Relaxed structures: Ba3AlO5

In Ba3AlO5, one Ba atom in 24 (10-fold site) was replaced by Rb or Y. All runs used one cell of 72 atoms, in which the atoms and the lattice relaxed.

Ba3AlO5 (I4/mcm), relaxed in HISS:
{"group": "I4/mcm", "cell": {"a": 7.177, "c": 11.632}, "sites": [["Al", "4b", 0, 0.5, 0.25], ["Ba", "4a", 0, 0, 0.25], ["Ba", "8h", 0.177, 0.323, 0], ["O", "4c", 0, 0, 0], ["O", "16l", 0.1343, 0.3657, 0.3446]]}

Rb substituting for Ba (10-fold site) in Ba3AlO5 (I4/mcm), 1 in 24, relaxed in r2SCAN:
{"group": "I422", "cell": {"a": 10.253, "c": 23.315}, "sites": [["Al", "8g", 0.2472, 0.2472, 0.5], ["Al", "8j", 0.2497, 0.2503, 0.25], ["Ba", "2b", 0, 0, 0.5], ["Ba", "4c", 0, 0.5, 0], ["Ba", "4d", 0, 0.5, 0.25], ["Ba", "4e", 0, 0, 0.2497], ["Ba", "16k", 0.0715, 0.2488, 0.8763], ["Ba", "16k", 0.0723, 0.2499, 0.3744], ["O", "4e", 0, 0, 0.1317], ["O", "4e", 0, 0, 0.3747], ["O", "8f", 0, 0.5, 0.1258], ["O", "16k", 0.1143, 0.2478, 0.548], ["O", "16k", 0.1149, 0.2507, 0.2029], ["O", "16k", 0.1171, 0.2506, 0.7023], ["O", "16k", 0.1206, 0.2603, 0.0482], ["Rb", "2a", 0, 0, 0]]}

Rb substituting for Ba (10-fold site) in Ba3AlO5 (I4/mcm), 1 in 24, relaxed in PBEsol:
{"group": "I422", "cell": {"a": 10.124, "c": 23.212}, "sites": [["Al", "8g", 0.2473, 0.2473, 0.5], ["Al", "8j", 0.2497, 0.2503, 0.25], ["Ba", "2b", 0, 0, 0.5], ["Ba", "4c", 0, 0.5, 0], ["Ba", "4d", 0, 0.5, 0.25], ["Ba", "4e", 0, 0, 0.2495], ["Ba", "16k", 0.0723, 0.2491, 0.8761], ["Ba", "16k", 0.0733, 0.2499, 0.3744], ["O", "4e", 0, 0, 0.1318], ["O", "4e", 0, 0, 0.3748], ["O", "8f", 0, 0.5, 0.1259], ["O", "16k", 0.1122, 0.2481, 0.5483], ["O", "16k", 0.1127, 0.2504, 0.2026], ["O", "16k", 0.1155, 0.251, 0.7017], ["O", "16k", 0.119, 0.2606, 0.0489], ["Rb", "2a", 0, 0, 0]]}

Rb substituting for Ba (10-fold site) in Ba3AlO5 (I4/mcm), 1 in 24, relaxed in HSE06:
{"group": "I422", "cell": {"a": 10.243, "c": 23.309}, "sites": [["Al", "8g", 0.2472, 0.2472, 0.5], ["Al", "8j", 0.2495, 0.2505, 0.25], ["Ba", "2b", 0, 0, 0.5], ["Ba", "4c", 0, 0.5, 0], ["Ba", "4d", 0, 0.5, 0.25], ["Ba", "4e", 0, 0, 0.2494], ["Ba", "16k", 0.0703, 0.2486, 0.8759], ["Ba", "16k", 0.0711, 0.2502, 0.3743], ["O", "4e", 0, 0, 0.1319], ["O", "4e", 0, 0, 0.3749], ["O", "8f", 0, 0.5, 0.1258], ["O", "16k", 0.1139, 0.2481, 0.5477], ["O", "16k", 0.1152, 0.2509, 0.2028], ["O", "16k", 0.1176, 0.2505, 0.7022], ["O", "16k", 0.1218, 0.2602, 0.0487], ["Rb", "2a", 0, 0, 0]]}

Y substituting for Ba (10-fold site) in Ba3AlO5 (I4/mcm), 1 in 24, relaxed in r2SCAN (doubtful: the result may have an error that comes from the set-up or the analysis):
72
Lattice="7.2613 -7.263 -0.0004 7.2238 7.2256 0.0483 -7.2037 0.0582 11.5637" pbc="T T T"
Ba 4.908 -1.295 0.011
Ba 8.543 -2.367 0.074
Ba 12.155 -1.348 0.094
Ba 2.27 1.238 0.123
O 3.56 3.57 0.074
Ba 8.492 4.909 0.191
O -0.085 -0.005 0.717
O 6.32 -2.646 1.78
O 2.848 -1.071 1.833
O 9.934 -0.95 1.807
O 4.652 0.96 1.781
O 8.217 2.553 1.799
O 6.189 4.369 1.819
O 11.896 1.086 1.905
O 8.062 -4.834 1.981
Ba 3.647 -3.633 2.899
Al 7.2 -3.625 2.936
Al 3.735 -0.013 2.922
Ba 7.277 -0.036 2.925
Al 10.869 0.041 2.91
Y -0.557 0.572 2.904
Ba 3.715 3.515 2.918
Al 7.252 3.503 2.922
O 6.164 -4.663 3.938
O 4.831 6.463 3.865
O 1.071 -2.829 3.971
O 8.176 -2.679 4.042
O 4.704 -0.962 4.042
O 2.863 1.04 4.029
O 9.875 0.912 4.063
O 6.291 2.565 4.055
O 0.025 0.103 5.097
Ba -1.223 -2.254 5.671
Ba 2.333 -1.252 5.655
O 3.671 3.683 5.742
O 3.638 -3.62 5.828
Ba 5.973 -2.36 5.84
Ba 9.607 -1.301 5.773
Ba 1.327 2.35 5.753
Ba 8.534 2.332 5.835
O 7.274 -0.024 5.922
Ba -2.367 1.329 5.899
Ba 4.933 1.29 5.869
O 2.676 -6.277 7.567
O 0.965 -2.523 7.556
O 4.573 -0.993 7.573
O -2.632 -0.948 7.607
O 2.62 0.966 7.636
O -0.888 2.63 7.622
O 6.28 2.715 7.614
O 1.036 4.607 7.589
Ba 7.295 -0.024 8.624
Ba 3.599 -3.57 8.715
Al 0.042 -3.549 8.66
Al -3.636 0.031 8.701
Al 3.638 -0.018 8.7
Al 0.057 3.662 8.71
Ba 3.609 3.696 8.69
Ba 0.063 0.004 8.795
O 1.013 -4.566 9.748
O -0.897 -2.589 9.798
O 2.681 -0.985 9.821
O -4.671 -0.88 9.805
O 4.683 0.914 9.786
O -2.658 1.002 9.794
O 1.019 2.71 9.835
O -0.914 4.69 9.776
Ba -1.252 -4.82 11.464
O 0.063 0.025 11.509
Ba -1.253 2.365 11.54
Ba 2.399 1.326 11.571
O 3.656 3.662 11.555

Y substituting for Ba (10-fold site) in Ba3AlO5 (I4/mcm), 1 in 24, relaxed in PBEsol (doubtful: the result may have an error that comes from the set-up or the analysis):
72
Lattice="7.1699 -7.1717 -0.0005 7.1321 7.134 0.0471 -7.1135 0.0572 11.5182" pbc="T T T"
Ba 4.839 -1.27 0.012
Ba 8.426 -2.344 0.069
Ba 11.994 -1.326 0.086
Ba 2.248 1.218 0.113
O 3.515 3.525 0.073
Ba 8.381 4.835 0.175
O -0.079 -0.011 0.702
O 6.23 -2.589 1.763
O 2.799 -1.078 1.808
O 9.788 -0.952 1.785
O 4.598 0.963 1.766
O 8.131 2.514 1.782
O 6.096 4.331 1.796
O 11.76 1.075 1.888
O 7.971 -4.788 1.96
Ba 3.599 -3.586 2.888
Al 7.114 -3.573 2.922
Al 3.679 -0.016 2.91
Ba 7.182 -0.033 2.913
Al 10.723 0.035 2.9
Y -0.535 0.551 2.892
Ba 3.669 3.47 2.907
Al 7.163 3.467 2.91
O 6.082 -4.618 3.932
O 4.782 6.368 3.861
O 1.078 -2.779 3.973
O 8.087 -2.626 4.039
O 4.65 -0.969 4.037
O 2.808 1.042 4.026
O 6.196 2.527 4.048
O 9.728 0.91 4.057
O 0.029 0.097 5.089
Ba 2.314 -1.233 5.646
Ba -1.203 -2.232 5.659
Ba 1.305 2.328 5.737
O 3.624 3.635 5.719
O 3.592 -3.577 5.805
Ba 5.904 -2.337 5.816
Ba 9.492 -1.277 5.754
Ba 4.863 1.266 5.84
Ba 8.417 2.309 5.809
O 7.179 -0.023 5.898
Ba -2.341 1.304 5.87
O 2.632 -6.184 7.521
O 0.963 -2.477 7.518
O 4.527 -0.994 7.532
O 1.034 4.558 7.547
O -2.581 -0.95 7.565
O 2.574 0.973 7.595
O -0.888 2.577 7.577
O 6.184 2.669 7.568
Al 0.04 -3.507 8.628
Ba 7.2 -0.023 8.584
Ba 3.557 -3.53 8.68
Al -3.588 0.031 8.664
Al 3.593 -0.015 8.666
Al 0.051 3.613 8.675
Ba 3.566 3.645 8.656
Ba 0.06 0.007 8.765
O 1.013 -4.528 9.722
O -0.924 4.643 9.746
O -0.9 -2.548 9.775
O 2.636 -0.985 9.794
O -4.629 -0.88 9.774
O 4.641 0.914 9.762
O -2.614 1.004 9.77
O 1.018 2.663 9.807
Ba -1.229 -4.755 11.425
O 0.058 0.027 11.463
Ba 2.374 1.302 11.525
Ba -1.231 2.343 11.499
O 3.611 3.615 11.508

Y substituting for Ba (10-fold site) in Ba3AlO5 (I4/mcm), 1 in 24, relaxed in HSE06 (doubtful: the result may have an error that comes from the set-up or the analysis):
72
Lattice="7.2741 -7.2767 -0.0003 7.2041 7.2067 0.0619 -7.1893 0.0853 11.5318" pbc="T T T"
Ba 4.919 -1.321 0.016
Ba 8.556 -2.377 0.087
Ba 12.156 -1.375 0.116
Ba 2.251 1.239 0.139
O 3.551 3.559 0.085
Ba 8.477 4.896 0.217
O -0.087 -0.004 0.746
O 6.334 -2.657 1.769
O 2.878 -1.092 1.834
O 9.934 -0.961 1.801
O 4.65 0.943 1.775
O 8.209 2.524 1.791
O 6.185 4.334 1.817
O 11.872 1.085 1.913
O 8.069 -4.847 1.994
Ba 3.672 -3.656 2.893
Al 7.204 -3.629 2.936
Ba 7.286 -0.058 2.926
Al 3.754 -0.029 2.924
Al 10.858 0.025 2.912
Y -0.589 0.608 2.899
Ba 3.716 3.495 2.915
Al 7.252 3.47 2.917
O 6.154 -4.658 3.93
O 4.824 6.47 3.858
O 1.088 -2.856 3.964
O 4.726 -0.964 4.047
O 2.884 1.024 4.035
O 8.164 -2.686 4.053
O 9.865 0.881 4.073
O 6.298 2.543 4.058
O 0.034 0.111 5.058
Ba -1.219 -2.23 5.641
Ba 2.332 -1.253 5.63
Ba 1.329 2.349 5.733
O 3.669 3.679 5.724
O 3.64 -3.622 5.83
Ba 5.969 -2.361 5.835
Ba 9.602 -1.327 5.762
Ba 8.545 2.306 5.831
O 7.274 -0.027 5.931
Ba -2.362 1.34 5.893
Ba 4.94 1.294 5.871
O 2.692 -6.278 7.55
O 0.97 -2.514 7.525
O 4.577 -0.991 7.558
O -2.637 -0.939 7.584
O 2.623 0.964 7.619
O -0.885 2.642 7.6
O 6.284 2.713 7.6
O 1.035 4.606 7.578
Al 0.059 -3.535 8.638
Ba 7.308 -0.042 8.605
Ba 3.598 -3.554 8.7
Al -3.629 0.046 8.679
Al 3.645 -0.015 8.684
Al 0.054 3.668 8.697
Ba 3.592 3.711 8.673
Ba 0.082 0.003 8.787
O 1.034 -4.544 9.727
O -0.872 -2.569 9.773
O 2.69 -0.982 9.801
O -4.663 -0.851 9.792
O 4.689 0.908 9.778
O -2.648 1.005 9.778
O 1.016 2.714 9.817
O -0.907 4.702 9.764
Ba -1.231 -4.805 11.427
O 0.067 0.037 11.478
Ba 2.401 1.344 11.545
Ba -1.256 2.372 11.507
O 3.658 3.672 11.515

Y substituting for Ba (10-fold site) in Ba3AlO5 (I4/mcm), 1 in 24, relaxed in HISS (doubtful: the result may have an error that comes from the set-up or the analysis):
72
Lattice="7.3576 -7.3572 0.0004 7.0259 7.0256 0.0566 -7.1466 0.2103 11.5339" pbc="T T T"
Ba 4.939 -1.42 0.024
Ba 8.504 -2.552 0.065
Ba 12.104 -1.617 0.119
O 3.442 3.436 0.103
Ba 2.207 1.206 0.173
Ba 8.303 4.686 0.166
O -0.078 -0.006 0.688
O 8.127 2.388 1.74
O 6.322 -2.76 1.805
O 9.831 -1.123 1.777
O 4.65 0.73 1.758
O 5.998 4.162 1.842
O 2.851 -1.106 1.867
O 11.805 0.844 1.876
O 8.079 -4.934 2.01
Al 7.136 3.306 2.835
Ba 3.742 -3.721 2.891
Al 7.214 -3.724 2.95
Ba 7.286 -0.242 2.92
Al 10.771 -0.169 2.892
Y -0.593 0.612 2.892
Ba 3.537 3.504 2.919
Al 3.74 -0.091 3.002
O 4.624 6.325 3.833
O 1.117 -2.837 3.926
O 6.202 -4.758 3.965
O 9.804 0.723 4.035
O 2.883 1.044 4.001
O 8.167 -2.783 4.065
O 4.661 -1.078 4.102
O 6.33 2.401 4.094
O 0.027 0.096 5.094
Ba -1.188 -2.185 5.613
Ba 2.36 -1.255 5.676
Ba 1.305 2.299 5.722
O 3.61 3.602 5.733
O 3.592 -3.702 5.824
Ba 9.599 -1.458 5.776
Ba 8.469 2.105 5.82
Ba 5.97 -2.444 5.859
O 7.264 -0.074 5.91
Ba 4.851 1.166 5.865
Ba -2.378 1.336 5.876
O 1.011 -2.566 7.514
O 2.79 -6.299 7.556
O 4.565 -1.079 7.557
O -2.56 -0.865 7.58
O 2.563 0.862 7.573
O 6.215 2.581 7.579
O 0.928 4.583 7.578
O -0.989 2.644 7.66
Ba 7.253 -0.155 8.64
Al 3.601 -0.091 8.635
Al -3.592 0.099 8.63
Ba 3.534 3.603 8.649
Ba 3.654 -3.638 8.728
Al 0.13 -3.533 8.691
Ba 0.053 0.005 8.738
Al -0.01 3.656 8.739
O 1.094 -4.567 9.738
O 4.613 0.886 9.713
O -0.827 -2.557 9.766
O 2.672 -1.029 9.794
O -4.56 -0.781 9.806
O -2.677 1.04 9.795
O 0.979 2.69 9.815
O -0.962 4.695 9.8
Ba -1.106 -4.749 11.443
O -3.426 -3.366 11.493
O -0.022 -0.007 11.468
Ba 2.343 1.287 11.516
Ba -1.267 2.405 11.51
